Relaxed structures: RhGe

Films of RhGe with (001) faces were cut to different thicknesses. Each has the bulk's composition, and bare surfaces. The in-plane lattice was held at the bulk's, and all atoms relaxed.

RhGe (Pnma), relaxed in PBEsol (GPAW):
{"group": "Pnma", "cell": {"a": 5.672, "b": 3.257, "c": 6.455}, "sites": [["Ge", "4c", 0.1921, 0.25, 0.5627], ["Rh", "4c", 0.0044, 0.25, 0.2024]]}

The (001) surface of RhGe (Pnma), 9.7 Å film, relaxed in PBEsol (GPAW):
12
Lattice="5.6722 0 0 0 3.2574 0 0 0 21.8731" pbc="T T F"
Ge 1.636 2.443 6.664
Rh 0.03 0.814 7.495
Rh 2.895 0.814 7.986
Ge 4.571 2.443 8.934
Ge 1.146 0.814 9.72
Rh 2.838 2.443 10.65
Rh 0.002 2.443 11.223
Ge 3.982 0.814 12.153
Ge 1.735 2.443 12.94
Rh 0.058 0.814 13.887
Rh 2.866 0.814 14.379
Ge 4.472 2.443 15.21

The (001) surface of RhGe (Pnma), 12.9 Å film, relaxed in PBEsol (GPAW):
16
Lattice="5.6722 0 0 0 3.2574 0 0 0 25.1008" pbc="T T F"
Ge 1.603 2.443 6.685
Rh 5.667 0.814 7.485
Rh 2.873 0.814 7.992
Ge 4.56 2.443 8.951
Ge 1.108 0.814 9.728
Rh 2.804 2.443 10.639
Rh 5.654 2.443 11.237
Ge 3.938 0.814 12.136
Ge 1.735 2.443 12.965
Rh 0.018 0.814 13.864
Rh 2.868 0.814 14.462
Ge 4.564 2.443 15.373
Ge 1.112 0.814 16.15
Rh 2.799 2.443 17.108
Rh 0.005 2.443 17.616
Ge 4.069 0.814 18.416
